Crystal record: Mo3Cr2B (P4132)

The starting structure is that of Mo3Re2C (P4132), with Re replaced by Cr, and C replaced by B.

VASP relaxed the atoms and the lattice in PBE, with PBE PAW potentials (B, Cr_pv, Mo_pv), a 520 eV cutoff, Gaussian smearing of 0.1 eV and 4×4×4 k-points along the computed cell's own vectors. The spins are collinear and spin–orbit coupling is left out, so no moment has an orbital part. An atom's moment is the part within a sphere round it, so the atoms' moments needn't add up to the cell's. In a test, a search of spin orders like the one below ended with antiparallel spins for three in four known antiferromagnets, and with parallel ones for seven in eight ferromagnets.

Computing times, on virtual CPUs of a shared Intel Xeon server
Method | k-points | Work | Runs | Total CPU time
PBE (VASP) | 4×4×4 | 1 cell of 24 atoms, relaxed | 4 | 3.1 h
A total includes any relaxation, mostly from another method's geometry, and further runs for band edges, spin states, other properties or references, whose cells and meshes can differ.

A machine-learned potential finds that the relaxed structure, once disturbed, distorts and gains about 100 meV per atom or more. The PBE formation energy is against the pure elements, each relaxed by the same method, and has no fitted corrections. In a test on known compounds, such values lay typically 0.05 eV per atom from measured enthalpies, and over 0.18 in one case of ten.

Property | Method and value
Net spin moment of the 24-atom cell | PBE gives 0.00 μB
Formation energy | PBE gives 0.140 eV/atom
Volume | PBE gives 13.19 Å³ per atom

In PBE the state given has no atom with a moment of 0.1 μB or more, and no gap or one of under 0.1 eV. Its spins started with sizes of 3 μB on Cr. The crystal was first relaxed from a start with parallel spins, and two other patterns of signs were then tried at that geometry. The first state is the one given. The nearest other had antiparallel spins that cancel, and lay within 1 meV per atom of Cr of it, above or below. So small a difference leaves the true order open. The relaxation kept the symmetry of the atoms and their starting spins. Any distortions of under 0.02 Å were then averaged out.

As the formation energy is positive, the crystal is unstable against its elements in this method.

The crystal is cubic, P4132 (No. 213), with a = 6.816 Å. These and the sites are of the conventional cell, and the computed one has 24 atoms.

Element | Site | Position | Spin moment in PBE (μB)
B | 4a | 0.3750, 0.3750, 0.3750 | 0.00
Cr | 8c | 0.0661, 0.0661, 0.0661 | 0.00
Mo | 12d | 0.1250, 0.1978, 0.4478 | 0.00